Tetragonal Mn3Pd3Pt2Ni2 from first principles

This crystal was modelled from Mn3Fe3Pt2Ni2 (P4mm; itself made from Fe3Ni2 by substitution) by replacing Fe by Pd.

PBEsol: plane-wave DFT (our DFT code), gave the structure
HSE06: hybrid DFT (our DFT code), relaxed for itself
PET-OMat-S: machine-learned potential, relaxed for itself
TM: meta-GGA DFT (VASP), at the PBEsol geometry

Computing times, on virtual CPUs of a shared AMD EPYC server
Method | k-points | One run
PBEsol (our DFT code) | 12×12×2 | 2.5 min on 1 CPU
TM (VASP) | 12×12×2 | not given
r2SCAN (VASP) | 12×12×2 | not given
HSE06 (our DFT code) | 11×11×2 | 85 s on 16 CPUs
PET-OMat-S | n/a | under 1 s on 1 CPU
One run is the wall time to compute the 10-atom cell from scratch, at fixed geometry with those k-points, plus any analysis of its bands, orbitals and charges, which differs between methods.

The formation energy's elemental references include antiferromagnetic fcc Mn. HSE06 tends to make a metal's bands too wide and its moments too large, so a GGA is often nearer to measurement. TM is Tao and Mo's meta-GGA, which comes from an expansion of the density matrix. The density of states is a broadened average over interpolated bands, and can be 20% or more from the value at the Fermi level itself. Bulk Mn3Pd3Pt2Ni2 was computed with parallel spins. At its relaxed geometry under PBEsol, the lower of two antiparallel starts ends within 15 meV per magnetic atom, so the true order is left open.

Property | Method and value
Formation energy (eV/atom) | PBEsol gives −0.049, PET-OMat-S gives −0.132
Spin moment per atom (μB) | PBEsol gives 1.25, HSE06 gives 1.61, TM gives 1.34
Volume per atom (Å³) | PBEsol gives 13.47, PET-OMat-S gives 14.06
Bulk modulus (GPa) | PET-OMat-S gives 156
Density of states at E_F (states/eV per atom) | PBEsol gives 1.12, HSE06 gives 0.32, TM gives 0.97

It has no band gap in PBEsol. It has none in HSE06 either. r2SCAN in our DFT code has no result, as it relaxes the parent to another structure.

At 0 K, PET-OMat-S finds it unstable, with imaginary vibration in a supercell of 40 atoms (down to 29i cm⁻¹).

The crystal is tetragonal (P4mm). Its primitive cell in POSCAR format:
Mn3Pd3Pt2Ni2
1.0
2.8054 0 0
0 2.8054 0
0 0 17.1125
Mn Pd Ni Pt
3 3 2 2
Direct
0 0 0.1111
0 0 0.3213
0 0 0.4971
0 0 0.8968
0 0 0.6742
0.5 0.5 0.0103
0.5 0.5 0.4106
0.5 0.5 0.576
0.5 0.5 0.2168
0.5 0.5 0.7857